Relaxed structures: Ge3Si3N8

Biaxial strain was applied to Ge3Si3N8 in the (0001) plane. Positive strain is tensile. The atoms and the rest of the lattice relaxed, so that the only stress is the imposed one.

Ge3Si3N8 (P-6), -3% biaxial strain in the (0001) plane, other dimensions held, relaxed in PBEsol (Quantum ESPRESSO):
{"group": "P-6", "cell": {"a": 7.601, "c": 2.996}, "sites": [["Ge", "3j", 0.3972, 0.2363, 0], ["N", "1d", "1/3", "2/3", 0.5], ["N", "1e", "2/3", "1/3", 0], ["N", "3j", 0.0335, 0.3516, 0], ["N", "3k", 0.3012, 0.2897, 0.5], ["Si", "3k", 0.1656, 0.4132, 0.5]]}
